Relaxed structures: Ge3C

Films of Ge3C with (11-20) faces were cut to different thicknesses. Each has the bulk's composition, and bare surfaces. The in-plane lattice was held at the bulk's, and all atoms relaxed.

Ge3C (P3m1), relaxed in LDA (GPAW):
{"group": "P3m1", "cell": {"a": 3.554, "c": 6.072}, "sites": [["C", "1b", "1/3", "2/3", 0.9351], ["Ge", "1b", "1/3", "2/3", 0.607], ["Ge", "1c", "2/3", "1/3", 0.0289], ["Ge", "1c", "2/3", "1/3", 0.429]]}

The (11-20) surface of Ge3C (P3m1), 3.6 Å film, relaxed in LDA (GPAW):
8
Lattice="6.0721 0 0 0 6.1548 0 0 0 14.7769" pbc="T T F"
Ge 3.536 5.385 5.924
Ge 5.632 5.386 7.126
C 0.551 0.769 7.389
Ge 2.424 0.769 7.388
C 0.551 3.847 7.388
Ge 2.424 3.847 7.388
Ge 5.632 2.308 7.651
Ge 3.536 2.308 8.853

The (11-20) surface of Ge3C (P3m1), 5.3 Å film, relaxed in LDA (GPAW):
12
Lattice="6.0721 0 0 0 6.1548 0 0 0 16.5537" pbc="T T F"
Ge 3.444 4.785 5.935
Ge 2.379 0.802 6.575
C 0.523 0.947 6.826
Ge 5.646 5.425 6.945
Ge 3.515 2.199 8.277
Ge 5.994 2.181 8.277
C 0.478 4.153 8.277
Ge 2.46 4.479 8.277
Ge 5.646 5.425 9.609
C 0.523 0.947 9.728
Ge 2.379 0.802 9.979
Ge 3.444 4.785 10.619

The (11-20) surface of Ge3C (P3m1), 7.1 Å film, relaxed in LDA (GPAW):
16
Lattice="6.0721 0 0 0 6.1548 0 0 0 18.3306" pbc="T T F"
Ge 3.435 4.882 5.759
Ge 2.402 0.716 6.726
C 0.541 0.836 7.044
Ge 5.569 5.394 7.011
Ge 2.442 4.334 8.022
C 0.449 4.143 8.236
Ge 5.968 2.148 8.343
Ge 3.482 2.166 8.303
Ge 3.482 5.243 10.027
Ge 5.968 5.226 9.988
C 0.449 1.066 10.095
Ge 2.442 1.257 10.309
Ge 5.569 2.316 11.319
C 0.541 3.914 11.286
Ge 2.402 3.793 11.605
Ge 3.435 1.805 12.572
